Relaxed structures: Ba3W2O9

In Ba3W2O9, a fraction x of the W atoms was replaced by Mo. Every composition used one cell of 28 atoms with 4 of these sites, and the atoms and the lattice relaxed.

Ba3W2O9 (R-3c), relaxed in HSE06 (VASP):
{"group": "R-3c", "cell": {"a": 10.162, "c": 14.077}, "sites": [["Ba", "18e", 0, 0.328, 0.25], ["O", "18e", 0, 0.1444, 0.75], ["O", "36f", 0.0016, 0.1617, 0.4092], ["W", "12c", 0, 0, 0.1458]]}

Ba3W2O9 (R-3c), relaxed in PBEsol (Quantum ESPRESSO):
{"group": "R-3c", "cell": {"a": 10.094, "c": 13.896}, "sites": [["Ba", "18e", 0, 0.3289, 0.25], ["O", "18e", 0, 0.1464, 0.75], ["O", "36f", 0.0018, 0.164, 0.4114], ["W", "12c", 0, 0, 0.1447]]}

Ba6MoW3O18 (R3), relaxed in PBEsol (Quantum ESPRESSO):
{"group": "R3", "cell": {"a": 10.084, "c": 13.881}, "sites": [["Ba", "9b", 0.0008, 0.3281, 0.2492], ["Ba", "9b", 0.0046, 0.6677, 0.4175], ["Mo", "3a", 0, 0, 0.1424], ["O", "9b", 0.0001, 0.1466, 0.7507], ["O", "9b", 0.0005, 0.8536, 0.2492], ["O", "9b", 0.0007, 0.1635, 0.4106], ["O", "9b", 0.002, 0.8379, 0.9125], ["O", "9b", 0.163, 0.0021, 0.0888], ["O", "9b", 0.1639, 0.1624, 0.589], ["W", "3a", 0, 0, 0.3533], ["W", "3a", 0, 0, 0.6452], ["W", "3a", 0, 0, 0.8562]]}

Ba3MoWO9 (R3c), relaxed in PBEsol (Quantum ESPRESSO):
{"group": "R3c", "cell": {"a": 10.075, "c": 13.861}, "sites": [["Ba", "18b", 0.0055, 0.3385, 0.9169], ["Mo", "6a", 0, 0, 0.1429], ["O", "18b", 0.0006, 0.1472, 0.7499], ["O", "18b", 0.0008, 0.1636, 0.4117], ["O", "18b", 0.1629, 0.0017, 0.0892], ["W", "6a", 0, 0, 0.3541]]}

Ba3MoWO9 (R3c), relaxed in r2SCAN (VASP):
{"group": "R3c", "cell": {"a": 10.15, "c": 13.96}, "sites": [["Ba", "18b", 0.0053, 0.3379, 0.9172], ["Mo", "6a", 0, 0, 0.1427], ["O", "18b", 0.0006, 0.1463, 0.7499], ["O", "18b", 0.0007, 0.1622, 0.411], ["O", "18b", 0.1618, 0.0016, 0.0897], ["W", "6a", 0, 0, 0.3538]]}

Ba6Mo3WO18 (R3), relaxed in PBEsol (Quantum ESPRESSO):
{"group": "R3", "cell": {"a": 10.064, "c": 13.843}, "sites": [["Ba", "9b", 0.0011, 0.3272, 0.2491], ["Ba", "9b", 0.0054, 0.6674, 0.4174], ["Mo", "3a", 0, 0, 0.1435], ["Mo", "3a", 0, 0, 0.3551], ["Mo", "3a", 0, 0, 0.858], ["O", "9b", 0.0007, 0.1624, 0.4101], ["O", "9b", 0.0018, 0.8388, 0.9119], ["O", "9b", 0.1472, 0.147, 0.2493], ["O", "9b", 0.1473, 0.0004, 0.7508], ["O", "9b", 0.1625, 0.001, 0.0885], ["O", "9b", 0.1635, 0.163, 0.5887], ["W", "3a", 0, 0, 0.6463]]}

Ba6Mo3WO18 (R3), relaxed in r2SCAN (VASP):
{"group": "R3", "cell": {"a": 10.142, "c": 13.944}, "sites": [["Ba", "9b", 0.0014, 0.3277, 0.249], ["Ba", "9b", 0.0051, 0.6674, 0.4173], ["Mo", "3a", 0, 0, 0.1435], ["Mo", "3a", 0, 0, 0.3552], ["Mo", "3a", 0, 0, 0.8581], ["O", "9b", 0.0006, 0.1614, 0.4095], ["O", "9b", 0.0015, 0.8397, 0.9113], ["O", "9b", 0.1464, 0.1462, 0.2493], ["O", "9b", 0.1464, 0.0004, 0.7507], ["O", "9b", 0.1614, 0.0008, 0.0891], ["O", "9b", 0.1621, 0.1617, 0.5893], ["W", "3a", 0, 0, 0.6466]]}

Ba3Mo2O9 (R-3c), relaxed in PBEsol (Quantum ESPRESSO):
{"group": "R-3c", "cell": {"a": 10.054, "c": 13.824}, "sites": [["Ba", "18e", 0, 0.3269, 0.25], ["Mo", "12c", 0, 0, 0.144], ["O", "18e", 0, 0.1473, 0.75], ["O", "36f", 0.0007, 0.1625, 0.4111]]}

Ba3Mo2O9 (R-3c), relaxed in r2SCAN (VASP):
{"group": "R-3c", "cell": {"a": 10.134, "c": 13.924}, "sites": [["Ba", "18e", 0, 0.3273, 0.25], ["Mo", "12c", 0, 0, 0.1439], ["O", "18e", 0, 0.1465, 0.75], ["O", "36f", 0.0006, 0.1614, 0.4106]]}
